Relaxed structures: SnPt2S6

Sheets with different numbers of layers were taken from layered SnPt2S6, stacked as in the bulk. Each sheet stands free in vacuum, and its atoms and in-plane lattice relaxed.

SnPt2S6 (C2/m), relaxed in rev-vdW-DF2 (VASP):
{"group": "C2/m", "cell": {"a": 12.557, "b": 3.607, "c": 8.5, "beta": 103.38}, "sites": [["Pt", "4i", 0.1673, 0.5, 0.8365], ["S", "4i", 0.0373, 0, 0.8121], ["S", "4i", 0.15, 0.5, 0.5501], ["S", "4i", 0.2015, 0.5, 0.1258], ["Sn", "2c", 0, 0, 0.5]]}

A sheet of SnPt2S6 (C2/m), 1 layer, relaxed in r2SCAN+D3(BJ) (VASP):
9
Lattice="9.4022 -0.0008 0 -0.6778 3.506 0 0 0 15.7798" pbc="T T F"
S 3.916 2.576 6.479
S 0.957 0.185 6.585
S 7.149 1.382 6.647
Sn 3.114 0.602 7.89
Pt -0.269 1.767 7.9
Pt 5.82 2.944 7.88
S 7.804 3.327 9.132
S 5.272 1.019 9.195
S 1.635 2.135 9.301

A sheet of SnPt2S6 (C2/m), 1 layer, relaxed in rev-vdW-DF2 (VASP):
9
Lattice="9.4567 -0.0001 0 -0.6815 3.525 0 0 0 15.7798" pbc="T T F"
S 3.952 2.592 6.467
S 0.951 0.184 6.581
S 7.191 1.39 6.641
Sn 3.132 0.606 7.89
Pt -0.271 1.776 7.901
Pt 5.855 2.96 7.879
S 7.849 3.346 9.139
S 5.314 1.027 9.199
S 1.631 2.144 9.313

A sheet of SnPt2S6 (C2/m), 2 layers, relaxed in r2SCAN+D3(BJ) (VASP):
18
Lattice="9.4115 -0.0003 0 -0.6783 3.5085 0 0 0 21.3403" pbc="T T F"
S 4.004 2.594 6.406
S 1.005 0.194 6.529
S 7.218 1.395 6.611
Sn 3.185 0.616 7.802
Pt 5.887 2.958 7.84
Pt -0.206 1.78 7.854
S 5.318 1.028 9.136
S 7.877 3.343 9.093
S 1.723 2.153 9.212
S 1.336 0.258 12.128
S 7.152 1.383 12.204
S 3.914 2.577 12.248
Pt 3.265 0.631 13.486
Sn -0.126 1.795 13.538
Pt 5.905 2.961 13.501
S 5.252 1.015 14.729
S 2.053 2.217 14.812
S 7.788 3.325 14.934

A sheet of SnPt2S6 (C2/m), 2 layers, relaxed in rev-vdW-DF2 (VASP):
18
Lattice="9.4795 0.0008 0 -0.6828 3.5318 0 0 0 21.3403" pbc="T T F"
S 4.055 2.616 6.445
S 0.994 0.192 6.582
S 7.27 1.406 6.669
Sn 3.208 0.62 7.844
Pt -0.21 1.791 7.917
Pt 5.93 2.978 7.901
S 5.357 1.036 9.197
S 7.934 3.366 9.163
S 1.731 2.167 9.272
S 1.349 0.261 12.069
S 7.203 1.393 12.143
S 3.943 2.594 12.177
Pt 3.29 0.636 13.423
Pt 5.947 2.982 13.439
Sn -0.128 1.807 13.497
S 5.29 1.023 14.671
S 2.087 2.235 14.759
S 7.822 3.344 14.896
